Crystal record: ZrMoS4 (Pmma)

The starting structure is that of MoS2 (P6_3/mmc), with 1/2 of the Mo replaced by Zr in one ordered arrangement.

Structure relaxed by PBE+D3(BJ) in the program VASP. Also run on that structure: r2SCAN+rVV10 (VASP).

Computing times, on virtual CPUs of a shared server
Method | k-points | One run
PBE+D3(BJ) (VASP) | 3×10×6 | 5.1 min on 1 CPU
r2SCAN+rVV10 (VASP) | 3×10×6 | 3.2 min on 6 CPUs
One run is the wall time to compute the 12-atom cell from scratch, at fixed geometry with those k-points, plus any analysis of its bands, orbitals and charges, which differs between methods.

The density of states is a broadened average over interpolated bands, and can be 20% or more from the value at the Fermi level itself. The formation energy's elemental references include the S8 molecule. The k-mesh alone can make changes of about 3% in the density of states, so its trend here is hardly resolved.

The crystal is orthorhombic (Pmma). Its primitive cell in fractional coordinates:
a, b, c = 11.82, 3.312, 5.86 Å; α, β, γ = 90°, 90°, 90°
S 0.6207 0.5 0.1839
S 0.3847 0 0.349
S 0.8793 0.5 0.1839
S 0.1153 0 0.349
S 0.6153 0 0.651
S 0.3793 0.5 0.8161
S 0.8847 0 0.651
S 0.1207 0.5 0.8161
Zr 0.25 0.5 0.1733
Zr 0.75 0.5 0.8267
Mo 0.75 0 0.3351
Mo 0.25 0 0.6649

Property | PBE+D3(BJ) | r2SCAN+rVV10
Formation energy (eV/atom) | −1.127 | n/a
Volume per atom (Å³) | 19.12 | n/a
Density of states within 0.4 eV of E_F (states/eV per atom) | 0.55 | 0.50

It has no band gap in PBE+D3(BJ), and the states at the Fermi level are mainly Mo d and S p.